Relaxed structures: SnSi5C6

In SnSi5C6, one Sn atom in 4 was replaced by Al or Sb. All runs used one cell of 48 atoms, in which the atoms and the lattice relaxed.

SnSi5C6 (Cm), relaxed in PBEsol:
{"group": "Cm", "cell": {"a": 16.447, "b": 3.158, "c": 5.48, "beta": 109.45}, "sites": [["C", "2a", 0.0014, 0, 0.9991], ["C", "2a", 0.1578, 0, 0.7965], ["C", "2a", 0.1623, 0.5, 0.3552], ["C", "2a", 0.3326, 0, 0.6658], ["C", "2a", 0.3459, 0.5, 0.1783], ["C", "2a", 0.499, 0, 0.5022], ["Si", "2a", 0.0392, 0, 0.702], ["Si", "2a", 0.04, 0.5, 0.2117], ["Si", "2a", 0.2063, 0, 0.5413], ["Si", "2a", 0.3776, 0.5, 0.8742], ["Si", "2a", 0.3788, 0, 0.3812], ["Sn", "2a", 0.2091, 0.5, 0.0425]]}

Al substituting for Sn in SnSi5C6 (Cm), 1 in 4, relaxed in PBEsol:
48
Lattice="-1.8311 -6.2509 5.1563 1.8305 -6.2505 -5.1561 6.3825 1.5629 5.1472" pbc="T T T"
C 0.928 -7.808 -2.571
C 3.567 -6.249 -2.615
C 0.93 -4.68 -2.555
Si 2.701 -7.787 -1.951
Si 2.705 -4.708 -1.943
C 2.745 -7.813 -0.005
C 2.746 -4.686 -0.001
C 5.491 -6.249 0.051
C 5.492 -3.112 0.16
Si 1.797 -9.375 0.611
Si 4.588 -7.793 0.622
Si 1.794 -6.25 0.608
Si 4.589 -4.706 0.623
Si 1.789 -3.127 0.612
C 1.646 -9.377 2.503
C 4.747 -7.828 2.454
C 1.642 -6.251 2.502
C 4.746 -4.669 2.454
C 1.635 -3.127 2.503
C 4.704 -1.458 2.503
C -0.898 -7.815 2.598
C -0.916 -4.7 2.6
Sn 3.631 -9.421 3.222
Si 0.853 -7.817 3.221
Si 6.436 -7.811 3.207
Sn 3.627 -6.249 3.216
Si 0.844 -4.691 3.222
Si 6.435 -4.683 3.205
Sn 3.621 -3.079 3.221
Si 6.409 -1.548 3.213
Al 3.609 0 3.236
C 6.37 -7.813 5.126
C 6.367 -4.688 5.125
C 6.365 -1.564 5.13
C 0.917 -7.814 5.157
C 0.919 -4.69 5.157
C 3.671 -6.252 5.301
C 3.656 -3.139 5.316
Si 5.487 -9.376 5.831
Si 2.739 -7.796 5.836
Si -0.024 -6.251 5.808
Si 5.489 -6.251 5.828
Si 2.74 -4.708 5.838
Si 5.481 -3.127 5.828
Si 5.458 0.003 5.798
C 2.876 -4.798 7.662
Si 4.577 -4.709 8.378
C 4.547 -4.687 10.297

Sb substituting for Sn in SnSi5C6 (Cm), 1 in 4, relaxed in PBEsol:
48
Lattice="-1.8343 -6.3084 5.1656 1.8341 -6.3057 -5.1622 6.3913 1.5755 5.1535" pbc="T T T"
C 0.93 -7.878 -2.564
C 3.501 -6.306 -2.646
C 0.928 -4.731 -2.56
Si 2.685 -7.9 -1.933
Si 2.685 -4.711 -1.932
C 2.749 -7.885 0.004
C 2.75 -4.729 0.005
C 2.75 -1.577 0.003
C 5.504 -6.307 0.129
C 5.503 -3.146 0.16
Si 1.789 -9.461 0.613
Si 1.789 -6.308 0.614
Si 1.792 -3.154 0.614
Si 4.584 -7.9 0.652
Si 4.585 -4.714 0.652
C 1.64 -9.458 2.508
C 4.756 -7.878 2.468
C 1.639 -6.308 2.507
C 4.755 -4.734 2.468
C 1.637 -3.159 2.506
C 4.733 -1.566 2.488
C -0.911 -7.885 2.607
C -0.915 -4.735 2.605
Sn 3.63 -9.439 3.226
Si 0.852 -7.881 3.22
Si 6.444 -7.884 3.212
Sn 3.635 -6.306 3.219
Si 0.848 -4.737 3.219
Si 6.442 -4.731 3.212
Sn 3.627 -3.174 3.225
Si 6.454 -1.576 3.219
Sb 3.645 -0.001 3.219
C 6.376 -11.037 5.146
C 6.372 -7.884 5.134
C 6.372 -4.733 5.133
C 6.372 -1.58 5.135
C 0.916 -4.732 5.168
C 3.666 -6.309 5.321
C 3.667 -3.164 5.323
Si 5.496 -9.456 5.84
Si 2.755 -7.88 5.809
Si -0.032 -6.308 5.762
Si 5.494 -6.308 5.836
Si 2.755 -4.737 5.809
Si 5.494 -3.161 5.838
Si 5.512 -0.003 5.838
C 2.898 -4.745 7.656
Si 4.619 -4.735 8.385
